Relaxed structures: LuVS4

In LuVS4, one V atom in 6 was replaced by Ti, Mo or Hf. All runs used one cell of 36 atoms, in which the atoms and the lattice relaxed.

LuVS4 (I41/amd), relaxed in PBEsol (VASP):
{"group": "I4_1/amd", "origin": 2, "cell": {"a": 8.721, "c": 7.064}, "sites": [["Lu", "4b", 0, 0.25, 0.375], ["S", "16h", 0, 0.0574, 0.6913], ["V", "4a", 0, 0.25, 0.875]]}

Ti substituting for V in LuVS4 (I41/amd), 1 in 6, relaxed in PBEsol (VASP):
{"group": "I-4m2", "cell": {"a": 8.725, "c": 21.35}, "sites": [["Lu", "2b", 0, 0, 0.5], ["Lu", "2c", 0, 0.5, 0.25], ["Lu", "4e", 0, 0, 0.1659], ["Lu", "4f", 0, 0.5, 0.5864], ["S", "8i", 0, 0.1913, 0.6059], ["S", "8i", 0, 0.193, 0.2721], ["S", "8i", 0, 0.1982, 0.9356], ["S", "8i", 0, 0.3065, 0.8096], ["S", "8i", 0, 0.3077, 0.4783], ["S", "8i", 0, 0.3082, 0.1441], ["Ti", "2a", 0, 0, 0], ["V", "2d", 0, 0.5, 0.75], ["V", "4e", 0, 0, 0.3329], ["V", "4f", 0, 0.5, 0.0826]]}

Mo substituting for V in LuVS4 (I41/amd), 1 in 6, spin-polarized, relaxed in PBEsol (VASP):
{"group": "I-4m2", "cell": {"a": 8.731, "c": 21.286}, "sites": [["Lu", "2b", 0, 0, 0.5], ["Lu", "2d", 0, 0.5, 0.75], ["Lu", "4e", 0, 0, 0.1664], ["Lu", "4f", 0, 0.5, 0.08], ["Mo", "2c", 0, 0.5, 0.25], ["S", "8i", 0, 0.1913, 0.7284], ["S", "8i", 0, 0.1922, 0.0612], ["S", "8i", 0, 0.1933, 0.3946], ["S", "8i", 0, 0.305, 0.1861], ["S", "8i", 0, 0.3073, 0.5229], ["S", "8i", 0, 0.3075, 0.855], ["V", "2a", 0, 0, 0], ["V", "4e", 0, 0, 0.3336], ["V", "4f", 0, 0.5, 0.584]]}

Hf substituting for V in LuVS4 (I41/amd), 1 in 6, relaxed in PBEsol (VASP):
{"group": "I-4m2", "cell": {"a": 8.737, "c": 21.575}, "sites": [["Hf", "2a", 0, 0, 0], ["Lu", "2b", 0, 0, 0.5], ["Lu", "2c", 0, 0.5, 0.25], ["Lu", "4e", 0, 0, 0.1681], ["Lu", "4f", 0, 0.5, 0.5895], ["S", "8i", 0, 0.1902, 0.6058], ["S", "8i", 0, 0.1929, 0.2726], ["S", "8i", 0, 0.2037, 0.9314], ["S", "8i", 0, 0.3059, 0.8079], ["S", "8i", 0, 0.3087, 0.4785], ["S", "8i", 0, 0.3088, 0.1442], ["V", "2d", 0, 0.5, 0.75], ["V", "4e", 0, 0, 0.3331], ["V", "4f", 0, 0.5, 0.0826]]}
